Computed properties of Mg5ZrTa3 (C2/m)

This crystal was derived from Mg5Zr4 (I4/mmm) by replacing 75% of the Zr by Ta in an ordered pattern, then rearranging the Zr and Ta atoms into a pattern of space group C2/m.

Structure relaxed by r2SCAN in our DFT code. Also run on that structure: the hybrid HSE06 (our DFT code). Relaxed separately: PBEsol (our DFT code).

Computing times, on virtual CPUs of a shared AMD EPYC server
Method | k-points | One run
r2SCAN (our DFT code) | 5×5×5 | 1.7 min on 2 CPUs
r2SCAN (VASP) | 5×5×5 | not given
PBEsol (our DFT code) | 5×5×5 | 2.2 min on 1 CPU
HSE06 (our DFT code) | 5×5×5 | 3.1 min on 12 CPUs
One run is the wall time to compute the 18-atom cell from scratch, at fixed geometry with those k-points, plus any analysis of its bands, orbitals and charges, which differs between methods.

HSE06 tends to make a metal's bands too wide and its moments too large, so a GGA is often nearer to measurement. The density of states is a broadened average over interpolated bands, and can be 20% or more from the value at the Fermi level itself. In r2SCAN another ordering, of space group C2/m, lies 6 meV/atom lower.

Formation energy (eV/atom): r2SCAN gives 0.143, PBEsol gives 0.155
Volume per atom (Å³): r2SCAN gives 20.54, PBEsol gives 20.16
Density of states within 0.4 eV of E_F (states/eV per atom): r2SCAN gives 0.54, HSE06 gives 0.42, PBEsol gives 0.61

It has no band gap in r2SCAN. It has none in HSE06 either. The machine-learned potential SevenNet-0 has no result, as it relaxes the crystal to another structure. The force field EAM has no result, as it relaxes the crystal to another structure.

The crystal is monoclinic (C2/m). Its primitive cell in extended XYZ format, in Å:
18
Lattice="1.9875 -6.8323 0.0013 -0.4837 1.7133 -7.2091 6.4242 3.7242 -0.0144" pbc="T T T"
Mg -0.481 1.714 -7.206
Mg 0.513 -1.702 -7.205
Mg 7.866 -1.355 -2.481
Mg 6.885 1.948 -2.45
Mg 0.068 -0.038 -4.735
Mg 1.049 -3.341 -4.766
Mg 2.373 0.635 -7.149
Mg 3.366 -2.665 -7.168
Mg 4.567 1.272 -0.049
Mg 5.561 -2.028 -0.067
Ta 1.937 2.418 -4.688
Ta 2.954 -0.991 -4.663
Ta 4.009 3.021 -2.53
Ta 4.979 -0.402 -2.554
Ta 4.464 1.31 -4.647
Ta 3.469 -2.703 -2.57
Zr 5.581 -2.082 -4.771
Zr 2.353 0.689 -2.446